Relaxed structures: K2BaGeO4

Hydrostatic pressure was applied to K2BaGeO4. The atoms and the lattice relaxed at each pressure.

K2BaGeO4 (I-4), unstable to distortion according to a learned potential, relaxed in AM05 (VASP):
{"group": "I-4", "cell": {"a": 5.883, "c": 9.415}, "sites": [["Ba", "2d", 0, 0.5, 0.75], ["Ge", "2b", 0, 0, 0.5], ["K", "2a", 0, 0, 0], ["K", "2c", 0, 0.5, 0.25], ["O", "8g", 0.1696, 0.8121, 0.6039]]}

K2BaGeO4 (I-4), unstable to distortion according to a learned potential, relaxed in WC (SIESTA):
{"group": "I-4", "cell": {"a": 5.964, "c": 8.882}, "sites": [["Ba", "2d", 0, 0.5, 0.75], ["Ge", "2b", 0, 0, 0.5], ["K", "2a", 0, 0, 0], ["K", "2c", 0, 0.5, 0.25], ["O", "8g", 0.1795, 0.813, 0.605]]}

K2BaGeO4 (I-4), at 3 GPa, relaxed in PBEsol (Quantum ESPRESSO):
{"group": "I-4", "cell": {"a": 6.286, "c": 7.209}, "sites": [["Ba", "2d", 0, 0.5, 0.75], ["Ge", "2a", 0, 0, 0], ["K", "2b", 0, 0, 0.5], ["K", "2c", 0, 0.5, 0.25], ["O", "8g", 0.1698, 0.1701, 0.8716]]}

K2BaGeO4 (I-4), at 3 GPa, relaxed in WC (SIESTA):
{"group": "I-4", "cell": {"a": 6.32, "c": 7.077}, "sites": [["Ba", "2d", 0, 0.5, 0.75], ["Ge", "2b", 0, 0, 0.5], ["K", "2a", 0, 0, 0], ["K", "2c", 0, 0.5, 0.25], ["O", "8g", 0.1709, 0.1719, 0.3687]]}

K2BaGeO4 (I-4), at 6 GPa, relaxed in PBEsol (Quantum ESPRESSO):
{"group": "I-4", "cell": {"a": 6.269, "c": 6.854}, "sites": [["Ba", "2d", 0, 0.5, 0.75], ["Ge", "2b", 0, 0, 0.5], ["K", "2a", 0, 0, 0], ["K", "2c", 0, 0.5, 0.25], ["O", "8g", 0.1688, 0.1721, 0.3669]]}

K2BaGeO4 (I-4), at 6 GPa, relaxed in WC (SIESTA):
{"group": "I-4", "cell": {"a": 6.28, "c": 6.81}, "sites": [["Ba", "2d", 0, 0.5, 0.75], ["Ge", "2b", 0, 0, 0.5], ["K", "2a", 0, 0, 0], ["K", "2c", 0, 0.5, 0.25], ["O", "8g", 0.1711, 0.1752, 0.3669]]}

K2BaGeO4 (I-4), at 12 GPa, relaxed in PBEsol (Quantum ESPRESSO):
{"group": "I-4", "cell": {"a": 6.186, "c": 6.488}, "sites": [["Ba", "2d", 0, 0.5, 0.75], ["Ge", "2b", 0, 0, 0.5], ["K", "2a", 0, 0, 0], ["K", "2c", 0, 0.5, 0.25], ["O", "8g", 0.1707, 0.1785, 0.367]]}

K2BaGeO4 (I-4), at 12 GPa, relaxed in AM05 (VASP):
{"group": "I-4", "cell": {"a": 6.185, "c": 6.57}, "sites": [["Ba", "2d", 0, 0.5, 0.75], ["Ge", "2b", 0, 0, 0.5], ["K", "2a", 0, 0, 0], ["K", "2c", 0, 0.5, 0.25], ["O", "8g", 0.172, 0.1748, 0.3666]]}

K2BaGeO4 (I-4), at 12 GPa, relaxed in WC (SIESTA):
{"group": "I-4", "cell": {"a": 6.175, "c": 6.509}, "sites": [["Ba", "2d", 0, 0.5, 0.75], ["Ge", "2b", 0, 0, 0.5], ["K", "2a", 0, 0, 0], ["K", "2c", 0, 0.5, 0.25], ["O", "8g", 0.1753, 0.1836, 0.372]]}
